Crystal record: TaRuP (F-43m)

TaRuP was derived from TaRuSb (F-43m) by replacing Sb by P.

How was it computed?
Structure relaxed by r2SCAN in the program VASP. Also run on that structure: the hybrid HSE06 (VASP).

Computing times, on virtual CPUs of a shared Intel Xeon server
Method | k-points | One run
r2SCAN (VASP) | 8×8×8 | not given
TASK (GPAW) | 8×8×8 | 30 s on 2 CPUs
LAK (VASP) | 8×8×8 | not given
HSE03 (VASP) | 4×4×4 | not given
HSE06 (VASP) | 4×4×4 | not given
One run is the wall time to compute the 3-atom cell from scratch, at fixed geometry with those k-points, plus any analysis of its bands, orbitals and charges, which differs between methods.

The formation energy's elemental references include orthorhombic P. A mobility here is the drift mobility that phonons alone allow, with no impurities, defects or alloy disorder; a Hall mobility can be 0.6 to 2 times that. It is from the Boltzmann equation at the r2SCAN geometry, with bands fitted to a separate HSE06 run and spin–orbit coupling added. The phonons and couplings are PBEsol's, as the program for them takes no meta-GGA. The phonons are adjusted to match the speeds of sound and zone-centre vibrations of r2SCAN (VASP), and PBEsol's permittivity is lowered by a rule tuned to measured ones. In tests with r2SCAN the mobility was 0.7 to 1.2 times the highest measured one for the purest crystals (Si, Ge, GaAs and InP). Across 33 crystals this ratio was typically 1.3, as it was with PBEsol, and between 0.8 and 5 in four cases out of five. A change of under about 10% can be numerical.

Where are the atoms?
{"space_group": "F-43m (No. 216)", "abc_angstrom": [5.826, 5.826, 5.826], "angles": [90, 90, 90], "sites": [["Ru", "4c", 0.25, 0.25, 0.25], ["P", "4b", 0, 0, 0.5], ["Ta", "4a", 0, 0, 0]]}

What does the calculation predict?
Property | r2SCAN | HSE06
Band gap (eV) | 0.77 | 1.27
Formation energy (eV/atom) | −0.607 | n/a
Volume per atom (Å³) | 16.47 | n/a
Electron mobility at 300 K (mean over directions), in cm²/(V s) | 591 | n/a

In r2SCAN the gap is indirect; the valence edge is mainly Ru d; the conduction edge is mainly Ta d. LDA in the program ABINIT disagrees on the band gap, giving 0.42 eV.

What is known of its stability?
At 0 K, r2SCAN finds no imaginary vibration at the zone centre.